Relaxed structures: AgCu2Al

Films of AgCu2Al were cut with (001) or (100) faces. Each has the bulk's composition, and bare surfaces. Indices refer to the conventional cell of the ordered crystal (Pmmn). The in-plane lattice was held at the bulk's, and all atoms relaxed.

AgCu2Al (Pmmn), relaxed in r2SCAN+SOC (our DFT code):
{"group": "Pmmn", "origin": 2, "cell": {"a": 4.307, "b": 5.374, "c": 4.699}, "sites": [["Ag", "2a", 0.25, 0.25, 0.6546], ["Al", "2b", 0.25, 0.75, 0.6908], ["Cu", "4e", 0.25, 0.0033, 0.1561]]}

AgCu2Al (Pmmn), relaxed in vdW-DF-C09 (SIESTA):
{"group": "Pmmn", "origin": 2, "cell": {"a": 4.308, "b": 5.37, "c": 4.689}, "sites": [["Ag", "2a", 0.25, 0.25, 0.6573], ["Al", "2b", 0.25, 0.75, 0.6877], ["Cu", "4e", 0.25, 0.0025, 0.1564]]}

The (001) surface of AgCu2Al (Pmmn), 14.0 Å film, relaxed in r2SCAN (our DFT code):
24
Lattice="4.3069 0 0 0 5.3746 0 0 0 25.5956" pbc="T T F"
Ag 2.153 2.687 6.559
Al 2.153 0 6.792
Cu 0 1.285 7.359
Cu 0 4.09 7.359
Cu 2.153 1.371 8.9
Cu 2.153 4.004 8.9
Al 0 2.687 9.572
Ag 0 0 9.722
Ag 2.153 2.687 11.206
Al 2.153 0 11.371
Cu 0 1.322 12.057
Cu 0 4.053 12.057
Cu 2.153 1.365 13.539
Cu 2.153 4.009 13.539
Al 0 2.687 14.224
Ag 0 0 14.39
Ag 2.153 2.687 15.874
Al 2.153 0 16.024
Cu 0 1.317 16.696
Cu 0 4.058 16.696
Cu 2.153 1.403 18.236
Cu 2.153 3.972 18.236
Al 0 2.687 18.803
Ag 0 0 19.037

The (001) surface of AgCu2Al (Pmmn), 14.0 Å film, relaxed in PBEsol (our DFT code):
24
Lattice="4.2872 0 0 0 5.3425 0 0 0 25.5956" pbc="T T F"
Ag 2.144 2.671 6.594
Al 2.144 0 6.806
Cu 0 1.289 7.381
Cu 0 4.054 7.381
Cu 2.144 1.361 8.918
Cu 2.144 3.981 8.918
Al 0 2.671 9.602
Ag 0 0 9.727
Ag 2.144 2.671 11.218
Al 2.144 0 11.364
Cu 0 1.314 12.06
Cu 0 4.029 12.06
Cu 2.144 1.357 13.536
Cu 2.144 3.985 13.536
Al 0 2.671 14.231
Ag 0 0 14.377
Ag 2.144 2.671 15.869
Al 2.144 0 15.994
Cu 0 1.31 16.677
Cu 0 4.033 16.677
Cu 2.144 1.383 18.214
Cu 2.144 3.96 18.214
Al 0 2.671 18.79
Ag 0 0 19.002

The (001) surface of AgCu2Al (Pmmn), 14.0 Å film, relaxed in r2SCAN+SOC (our DFT code):
24
Lattice="4.3068 0 0 0 5.3737 0 0 0 25.5956" pbc="T T F"
Ag 2.153 2.687 6.561
Al 2.153 0 6.794
Cu 0 1.285 7.36
Cu 0 4.088 7.36
Cu 2.153 1.37 8.902
Cu 2.153 4.003 8.902
Al 0 2.687 9.574
Ag 0 0 9.722
Ag 2.153 2.687 11.207
Al 2.153 0 11.371
Cu 0 1.322 12.057
Cu 0 4.052 12.057
Cu 2.153 1.365 13.539
Cu 2.153 4.009 13.539
Al 0 2.687 14.225
Ag 0 0 14.389
Ag 2.153 2.687 15.874
Al 2.153 0 16.022
Cu 0 1.317 16.694
Cu 0 4.057 16.694
Cu 2.153 1.401 18.235
Cu 2.153 3.972 18.235
Al 0 2.687 18.802
Ag 0 0 19.034

The (001) surface of AgCu2Al (Pmmn), 14.0 Å film, relaxed in vdW-DF-C09 (SIESTA):
24
Lattice="4.3079 0 0 0 5.3708 0 0 0 25.5956" pbc="T T F"
Ag 2.154 2.685 6.571
Al 2.154 0 6.767
Cu 0 1.307 7.386
Cu 0 4.064 7.386
Cu 2.154 1.363 8.911
Cu 2.154 4.008 8.911
Al 0 2.685 9.597
Ag 0 0 9.721
Ag 2.154 2.685 11.222
Al 2.154 0 11.362
Cu 0 1.325 12.057
Cu 0 4.046 12.057
Cu 2.154 1.36 13.539
Cu 2.154 4.011 13.539
Al 0 2.685 14.233
Ag 0 0 14.374
Ag 2.154 2.685 15.874
Al 2.154 0 15.999
Cu 0 1.323 16.685
Cu 0 4.048 16.685
Cu 2.154 1.378 18.21
Cu 2.154 3.993 18.21
Al 0 2.685 18.829
Ag 0 0 19.024

The (100) surface of AgCu2Al (Pmmn), 12.9 Å film, relaxed in r2SCAN (our DFT code):
24
Lattice="5.3746 0 0 0 4.7005 0 0 0 23.7183" pbc="T T F"
Al 0 3.142 6.419
Ag 2.687 3.1 6.371
Cu 1.292 0.752 6.524
Cu 4.082 0.752 6.524
Al 2.687 1.471 8.588
Cu 1.331 3.965 8.606
Cu 4.044 3.965 8.606
Ag 0 1.638 8.72
Cu 1.379 0.724 10.791
Cu 3.995 0.724 10.791
Ag 2.687 3.064 10.772
Al 0 3.277 10.79
Al 2.687 1.424 12.928
Ag 0 1.636 12.946
Cu 1.308 3.977 12.928
Cu 4.066 3.977 12.928
Ag 2.687 3.062 14.998
Cu 1.357 0.735 15.112
Cu 4.018 0.735 15.112
Al 0 3.23 15.13
Cu 1.395 3.949 17.194
Cu 3.979 3.949 17.194
Ag 0 1.601 17.347
Al 2.687 1.559 17.299

The (100) surface of AgCu2Al (Pmmn), 12.9 Å film, relaxed in PBEsol (our DFT code):
24
Lattice="5.3425 0 0 0 4.6824 0 0 0 23.7183" pbc="T T F"
Al 0 3.127 6.441
Ag 2.671 3.09 6.398
Cu 1.297 0.747 6.541
Cu 4.045 0.747 6.541
Al 2.671 1.486 8.603
Cu 1.324 3.955 8.623
Cu 4.018 3.955 8.623
Ag 0 1.63 8.722
Cu 1.368 0.721 10.792
Cu 3.974 0.721 10.792
Ag 2.671 3.058 10.781
Al 0 3.247 10.795
Al 2.671 1.435 12.923
Ag 0 1.624 12.938
Cu 1.303 3.962 12.926
Cu 4.039 3.962 12.926
Ag 2.671 3.052 14.996
Cu 1.347 0.728 15.095
Cu 3.995 0.728 15.095
Al 0 3.197 15.115
Cu 1.374 3.935 17.177
Cu 3.969 3.935 17.177
Ag 0 1.593 17.32
Al 2.671 1.555 17.278

The (100) surface of AgCu2Al (Pmmn), 12.9 Å film, relaxed in r2SCAN+SOC (our DFT code):
24
Lattice="5.3737 0 0 0 4.6992 0 0 0 23.7183" pbc="T T F"
Al 0 3.14 6.419
Ag 2.687 3.099 6.372
Cu 1.292 0.751 6.525
Cu 4.081 0.751 6.525
Al 2.687 1.472 8.588
Cu 1.33 3.964 8.606
Cu 4.043 3.964 8.606
Ag 0 1.638 8.72
Cu 1.379 0.724 10.791
Cu 3.995 0.724 10.791
Ag 2.687 3.065 10.771
Al 0 3.275 10.79
Al 2.687 1.425 12.928
Ag 0 1.635 12.947
Cu 1.308 3.975 12.928
Cu 4.065 3.975 12.928
Ag 2.687 3.061 14.999
Cu 1.356 0.735 15.112
Cu 4.017 0.735 15.112
Al 0 3.228 15.13
Cu 1.395 3.948 17.193
Cu 3.979 3.948 17.193
Ag 0 1.6 17.346
Al 2.687 1.559 17.3

The (100) surface of AgCu2Al (Pmmn), 12.9 Å film, relaxed in vdW-DF-C09 (SIESTA):
24
Lattice="5.3708 0 0 0 4.6881 0 0 0 23.7183" pbc="T T F"
Al 0 3.124 6.401
Ag 2.685 3.092 6.37
Cu 1.315 0.743 6.521
Cu 4.056 0.743 6.521
Al 2.685 1.484 8.603
Cu 1.333 3.949 8.611
Cu 4.038 3.949 8.611
Ag 0 1.617 8.703
Cu 1.371 0.724 10.788
Cu 4 0.724 10.788
Ag 2.685 3.072 10.781
Al 0 3.247 10.789
Al 2.685 1.441 12.929
Ag 0 1.616 12.937
Cu 1.314 3.964 12.93
Cu 4.057 3.964 12.93
Ag 2.685 3.071 15.016
Cu 1.352 0.739 15.108
Cu 4.019 0.739 15.108
Al 0 3.204 15.115
Cu 1.371 3.945 17.197
Cu 4 3.945 17.197
Ag 0 1.596 17.348
Al 2.685 1.564 17.318
